Relaxed structures: In2AlGaSSe3

In In2AlGaSSe3, every In atom was replaced by Au or Tl. Each began in the structure of In2AlGaSSe3, and the atoms and the lattice relaxed within its symmetry.

Au2AlGaSSe3 (P3m1), held on the lattice of In2AlGaSSe3, relaxed in PBE+D3(BJ) (VASP):
{"group": "P3m1", "cell": {"a": 3.834, "c": 16.356}, "sites": [["Al", "1a", 0, 0, 0.679], ["Au", "1a", 0, 0, 0.8279], ["Au", "1c", "2/3", "1/3", 0.3203], ["Ga", "1c", "2/3", "1/3", 0.1675], ["S", "1a", 0, 0, 0.1057], ["Se", "1a", 0, 0, 0.3911], ["Se", "1c", "2/3", "1/3", 0.6101], ["Se", "1c", "2/3", "1/3", 0.8983]]}
